Relaxed structures: MgMn2O4

In MgMn2O4, every Mn atom was replaced by Fe or Ni. Each began in the structure of MgMn2O4, and the atoms and the lattice relaxed within its symmetry.

MgMn2O4 (Fddd), spin-polarized, relaxed in PBE (VASP):
{"group": "Fddd", "origin": 2, "cell": {"a": 8.056, "b": 8.154, "c": 9.526}, "sites": [["Mg", "8b", 0.125, 0.125, 0.625], ["Mn", "16c", 0, 0, 0], ["O", "32h", 0.0118, 0.0131, 0.2473]]}

MgFe2O4 (I41/amd), spin-polarized, relaxed in PBE (VASP):
{"group": "I4_1/amd", "origin": 2, "cell": {"a": 5.962, "c": 8.649}, "sites": [["Fe", "8d", 0, 0, 0.5], ["Mg", "4a", 0, 0.25, 0.875], ["O", "16h", 0, 0.021, 0.2608]]}

MgNi2O4 (Fddd), spin-polarized, not the ground state, relaxed in PBE (VASP):
{"group": "Fddd", "origin": 2, "cell": {"a": 8.018, "b": 8.073, "c": 8.836}, "sites": [["Mg", "8a", 0.125, 0.125, 0.125], ["Ni", "16d", 0, 0, 0.5], ["O", "32h", 0.0116, 0.0133, 0.7367]]}

MgNi2O4 (Fddd), held on the lattice of MgMn2O4, spin-polarized, relaxed in PBE (VASP):
{"group": "Fddd", "origin": 2, "cell": {"a": 8.056, "b": 8.154, "c": 9.526}, "sites": [["Mg", "8a", 0.125, 0.125, 0.125], ["Ni", "16d", 0, 0, 0.5], ["O", "32h", 0.0125, 0.0151, 0.7391]]}
